Relaxed structures: Ta3CN2

The amount of Bi in Ta3CN2 was varied, by putting it in place of one Ta atom (3-fold site) in cells of 36, 24 and 12 atoms. In each cell the atoms and the lattice relaxed.

Bi substituting for Ta (3-fold site) in Ta3CN2 (Amm2), 5.56% Bi, relaxed in PBE (VASP):
36
Lattice="-5.8585 0 5.2583 -5.8557 -4.6779 -2.626 5.8557 -4.6779 2.626" pbc="T T T"
Bi -5.868 -4.678 -2.607
C -2.976 -4.678 -0.575
C -5.845 -4.678 -0.216
Ta -4.384 -6.274 0.033
Ta -1.46 -6.18 -0.02
Ta -1.46 -3.176 -0.02
Ta -4.384 -3.082 0.033
N -5.857 -6.538 1.606
N -2.913 -6.5 1.614
N -0.002 -6.519 1.595
N 2.954 -6.503 1.613
N -2.913 -2.855 1.614
N 2.954 -2.853 1.613
N -5.857 -2.818 1.606
N -0.002 -2.836 1.595
Ta -4.393 -7.789 2.588
Ta -8.732 -4.678 2.598
Ta -5.874 -4.678 2.552
Ta -2.886 -4.678 2.596
Ta 0.011 -4.678 2.586
Ta 2.843 -4.678 2.585
Ta -4.393 -1.567 2.588
Ta -1.473 -7.777 2.663
Ta -1.473 -1.579 2.663
N -5.858 -7.323 4.139
N -5.858 -2.032 4.139
N -2.968 -7.53 4.243
N -2.968 -1.826 4.243
C -5.857 -4.678 4.682
C -2.918 -4.678 4.695
C -0.004 -4.678 4.713
C 2.957 -4.678 4.697
Ta -1.468 -6.252 5.226
Ta -4.401 -6.176 5.243
Ta -4.401 -3.179 5.243
Ta -1.468 -3.104 5.226

Bi substituting for Ta (3-fold site) in Ta3CN2 (Amm2), 8.33% Bi, relaxed in PBE (VASP):
24
Lattice="5.8378 0 0 2.9189 0 -5.269 0 9.4392 0" pbc="T T T"
Bi 2.919 0 -5.175
N 2.919 2.867 -3.663
N 5.838 2.903 -3.692
N 5.838 6.536 -3.692
N 2.919 6.573 -3.663
C 5.838 0 -3.238
C 2.919 0 -2.745
Ta 2.919 4.72 -2.704
Ta 5.838 4.72 -2.684
Ta 4.393 1.637 -2.631
Ta 7.283 1.637 -2.631
Ta 4.393 7.803 -2.631
Ta 7.283 7.803 -2.631
N 5.838 2.045 -1.128
N 5.838 7.395 -1.128
N 2.919 1.912 -1.001
N 2.919 7.527 -1.001
C 2.919 4.72 -0.606
C 5.838 4.72 -0.576
Ta 2.919 0 -0.106
Ta 1.461 3.215 -0.023
Ta 4.377 3.215 -0.023
Ta 1.461 6.224 -0.023
Ta 4.377 6.224 -0.023

Bi substituting for Ta (3-fold site) in Ta3CN2 (Amm2), 16.7% Bi, relaxed in PBE (VASP):
12
Lattice="0 0 5.4095 -5.8028 0 0 2.9014 -4.7614 2.7047" pbc="T T T"
Ta -2.901 0 0.015
Bi 0 0 0.047
N -2.901 -2.601 1.494
C -2.901 0 2.183
C 0 0 2.444
Ta -4.339 -1.582 2.688
Ta -1.463 -1.582 2.688
N 0 -2.161 4.199
N -2.901 -1.844 4.31
Ta -1.438 -3.18 5.392
Ta 1.438 -3.18 5.392
N 0 -2.917 7.014
